Trigonal BaSr2Pb2Nb4O15 from first principles

BaSr2Pb2Nb4O15 was derived from Ba5Nb4O15 (P-3m1) by replacing 40% of the Ba by Sr in an ordered pattern, then replacing Sr by Pb, then replacing 66.7% of the Ba by Sr in an ordered pattern.

We optimised the atoms and lattice with plane-wave HSE06 in VASP, keeping the symmetry. For comparison we relaxed it with r2SCAN (VASP).

Computing times, on virtual CPUs of a shared Intel Xeon server
Method | k-points | One run
HSE06 (VASP) | 2×2×1 | 5.4 min on 8 CPUs
r2SCAN (VASP) | 4×4×2 | 3.8 min on 4 CPUs
mBEEF (VASP) | 4×4×2 | 6.1 min on 2 CPUs
r2SCANh (VASP) | 3×3×1 | 7.2 min on 12 CPUs
One run is the wall time to compute the 24-atom cell from scratch, at fixed geometry with those k-points, plus any analysis of its bands, orbitals and charges, which differs between methods. Semilocal runs correct the energies, forces and stresses of HSE06 (VASP) for a coarse k-mesh, and a single run's time leaves them out.

A machine-learned potential finds that this structure, once disturbed, distorts and gains at least 8 meV per atom. Spin-orbit coupling is left out of the properties listed below, though the crystal holds Pb. The HSE06 k-mesh is coarse, which can put its gap about 0.1 eV off.

data_BaSr2Pb2Nb4O15
_symmetry_space_group_name_H-M 'P3m1'
_symmetry_Int_Tables_number 156
_cell_length_a 5.695
_cell_length_b 5.695
_cell_length_c 11.616
_cell_angle_alpha 90
_cell_angle_beta 90
_cell_angle_gamma 120
loop_
_atom_site_label
_atom_site_fract_x
_atom_site_fract_y
_atom_site_fract_z
O1 0.0016 0.5008 0.0049
O2 0.167 0.334 0.3877
O3 0.333 0.1665 0.6145
O4 0.1654 0.3309 0.814
O5 0.3365 0.1682 0.1964
Nb1 0 0 0.3134
Nb2 0 0 0.6832
Nb3 0.3333 0.6667 0.8953
Nb4 0.6667 0.3333 0.1043
Pb1 0 0 0.9928
Sr1 0.3333 0.6667 0.2084
Sr2 0.6667 0.3333 0.7781
Pb2 0.3333 0.6667 0.542
Ba1 0.6667 0.3333 0.4298

At 0 K, the machine-learned potential MACE-MPA-0 finds it unstable, with imaginary vibration at the zone centre (down to 100i cm⁻¹).

Band gap (eV): HSE06 gives 4.20, r2SCAN gives 3.15
Formation energy (eV/atom): HSE06 gives −2.707, r2SCAN gives −2.884
Volume per atom (Å³): HSE06 gives 13.60, r2SCAN gives 13.70
Harmonic-mean hole mass (m_e): r2SCAN gives 1.76

In HSE06 the gap is indirect. mBJ in the program VASP has no result, as it failed a test of convergence.